Relaxed structures: Hf2TiPd2Ni2Sb4

Hydrostatic pressure was applied to Hf2TiPd2Ni2Sb4. The atoms and the lattice relaxed at each pressure.

Hf2TiPd2Ni2Sb4 (Pm), relaxed in PBEsol (VASP):
{"group": "Pm", "cell": {"a": 6.672, "b": 4.059, "c": 7.573, "beta": 90.2}, "sites": [["Hf", "1a", 0.9984, 0, 0.999], ["Hf", "1b", 0.9233, 0.5, 0.411], ["Ni", "1a", 0.0677, 0, 0.65], ["Ni", "1b", 0.8535, 0.5, 0.7621], ["Pd", "1a", 0.6191, 0, 0.2786], ["Pd", "1b", 0.2878, 0.5, 0.1342], ["Sb", "1a", 0.2246, 0, 0.3462], ["Sb", "1a", 0.6822, 0, 0.6168], ["Sb", "1b", 0.2354, 0.5, 0.7773], ["Sb", "1b", 0.7019, 0.5, 0.069], ["Ti", "1a", 0.4679, 0, 0.9151]]}

Hf2TiPd2Ni2Sb4 (Pm), at 4 GPa, relaxed in r2SCAN (VASP):
{"group": "Pm", "cell": {"a": 6.669, "b": 4.041, "c": 7.558, "beta": 90.33}, "sites": [["Hf", "1a", 0.9993, 0, 0.9987], ["Hf", "1b", 0.9222, 0.5, 0.4117], ["Ni", "1a", 0.0681, 0, 0.6495], ["Ni", "1b", 0.8537, 0.5, 0.7627], ["Pd", "1a", 0.6155, 0, 0.2794], ["Pd", "1b", 0.2905, 0.5, 0.1347], ["Sb", "1a", 0.2215, 0, 0.3465], ["Sb", "1a", 0.6833, 0, 0.6165], ["Sb", "1b", 0.2348, 0.5, 0.7773], ["Sb", "1b", 0.7036, 0.5, 0.0692], ["Ti", "1a", 0.4692, 0, 0.9131]]}

Hf2TiPd2Ni2Sb4 (Pm), at 4 GPa, relaxed in PBEsol (VASP):
{"group": "Pm", "cell": {"a": 6.588, "b": 4.015, "c": 7.521, "beta": 90.45}, "sites": [["Hf", "1a", 0.0003, 0, 0.0005], ["Hf", "1b", 0.9222, 0.5, 0.4105], ["Ni", "1a", 0.0669, 0, 0.6506], ["Ni", "1b", 0.8508, 0.5, 0.7618], ["Pd", "1a", 0.6177, 0, 0.2777], ["Pd", "1b", 0.2912, 0.5, 0.1356], ["Sb", "1a", 0.225, 0, 0.349], ["Sb", "1a", 0.6783, 0, 0.6155], ["Sb", "1b", 0.2369, 0.5, 0.776], ["Sb", "1b", 0.7035, 0.5, 0.068], ["Ti", "1a", 0.4691, 0, 0.9142]]}

Hf2TiPd2Ni2Sb4 (Pm), at 8 GPa, relaxed in r2SCAN (VASP):
{"group": "Pm", "cell": {"a": 6.592, "b": 4.004, "c": 7.509, "beta": 90.53}, "sites": [["Hf", "1a", 0.0007, 0, 0.9999], ["Hf", "1b", 0.9215, 0.5, 0.4112], ["Ni", "1a", 0.0676, 0, 0.6501], ["Ni", "1b", 0.8513, 0.5, 0.7623], ["Pd", "1a", 0.6149, 0, 0.2786], ["Pd", "1b", 0.2925, 0.5, 0.1359], ["Sb", "1a", 0.2225, 0, 0.349], ["Sb", "1a", 0.68, 0, 0.6155], ["Sb", "1b", 0.2362, 0.5, 0.776], ["Sb", "1b", 0.7046, 0.5, 0.0683], ["Ti", "1a", 0.4699, 0, 0.9125]]}

Hf2TiPd2Ni2Sb4 (Pm), at 8 GPa, relaxed in PBEsol (VASP):
{"group": "Pm", "cell": {"a": 6.515, "b": 3.977, "c": 7.475, "beta": 90.65}, "sites": [["Hf", "1a", 0.0019, 0, 0.0015], ["Hf", "1b", 0.9214, 0.5, 0.4102], ["Ni", "1a", 0.0661, 0, 0.651], ["Ni", "1b", 0.8484, 0.5, 0.7615], ["Pd", "1a", 0.617, 0, 0.2769], ["Pd", "1b", 0.2932, 0.5, 0.1367], ["Sb", "1a", 0.2256, 0, 0.3514], ["Sb", "1a", 0.6748, 0, 0.6146], ["Sb", "1b", 0.2384, 0.5, 0.7746], ["Sb", "1b", 0.7048, 0.5, 0.0674], ["Ti", "1a", 0.4701, 0, 0.9136]]}

Hf2TiPd2Ni2Sb4 (Pm), at 16 GPa, relaxed in r2SCAN (VASP):
{"group": "Pm", "cell": {"a": 6.464, "b": 3.94, "c": 7.425, "beta": 90.82}, "sites": [["Hf", "1a", 0.0031, 0, 0.0016], ["Hf", "1b", 0.9206, 0.5, 0.4106], ["Ni", "1a", 0.0663, 0, 0.6509], ["Ni", "1b", 0.8476, 0.5, 0.7617], ["Pd", "1a", 0.6148, 0, 0.2774], ["Pd", "1b", 0.295, 0.5, 0.1375], ["Sb", "1a", 0.2241, 0, 0.3528], ["Sb", "1a", 0.6744, 0, 0.6142], ["Sb", "1b", 0.2387, 0.5, 0.7734], ["Sb", "1b", 0.7063, 0.5, 0.0671], ["Ti", "1a", 0.471, 0, 0.9121]]}

Hf2TiPd2Ni2Sb4 (Pm), at 16 GPa, relaxed in PBEsol (VASP):
{"group": "Pm", "cell": {"a": 6.393, "b": 3.915, "c": 7.396, "beta": 90.98}, "sites": [["Hf", "1a", 0.0047, 0, 0.0028], ["Hf", "1b", 0.9203, 0.5, 0.4099], ["Ni", "1a", 0.0645, 0, 0.6519], ["Ni", "1b", 0.8448, 0.5, 0.7609], ["Pd", "1a", 0.6167, 0, 0.2757], ["Pd", "1b", 0.2958, 0.5, 0.1384], ["Sb", "1a", 0.2265, 0, 0.3551], ["Sb", "1a", 0.6691, 0, 0.6131], ["Sb", "1b", 0.2409, 0.5, 0.7722], ["Sb", "1b", 0.7071, 0.5, 0.0662], ["Ti", "1a", 0.4714, 0, 0.9132]]}
